Tetragonal NbCr6Mo from first principles

This crystal was built from NbW6Mo (P4/mmm) by replacing W by Cr.

How was it computed?
Structure relaxed by PBEsol in the program GPAW. Relaxed separately: the machine-learned potential SevenNet-l3i5 and r2SCAN (VASP).

Computing times, on virtual CPUs of a shared Intel Xeon server
Method | k-points | One run
PBEsol (GPAW) | 8×8×6 | 1.8 min on 6 CPUs
mBEEF (VASP) | 8×8×6 | not given
r2SCAN (VASP) | 8×8×6 | not given
SevenNet-l3i5 | n/a | under 1 s on 1 CPU
One run is the wall time to compute the 8-atom cell from scratch, at fixed geometry with those k-points, plus any analysis of its bands, orbitals and charges, which differs between methods.

The properties listed below are for a state with no moment on Cr. The density of states is a broadened average over interpolated bands, and can be 20% or more from the value at the Fermi level itself.

Where are the atoms?
The crystal is tetragonal (P4/mmm). Its primitive cell in POSCAR format:
NbCr6Mo
1.0
4.133 0 0
0 4.133 0
0 0 5.8537
Nb Mo Cr
1 1 6
Direct
0 0 0
0.5 0.5 0.5
0 0 0.5
0.5 0.5 0
0 0.5 0.2533
0 0.5 0.7467
0.5 0 0.2533
0.5 0 0.7467

What is known of its stability?
At 0 K, SevenNet-l3i5 finds no imaginary vibration in a supercell of 64 atoms.

What does the calculation predict?
Property | Method and value
Formation energy (eV/atom) | SevenNet-l3i5 gives −0.004, r2SCAN gives 0.282
Volume per atom (Å³) | PBEsol gives 12.50, SevenNet-l3i5 gives 12.93, r2SCAN gives 12.64
Bulk modulus (GPa) | SevenNet-l3i5 gives 251
Density of states at E_F (states/eV per atom) | PBEsol gives 0.55, r2SCAN gives 0.50

It has no band gap in PBEsol, and the states at the Fermi level are mainly Cr d.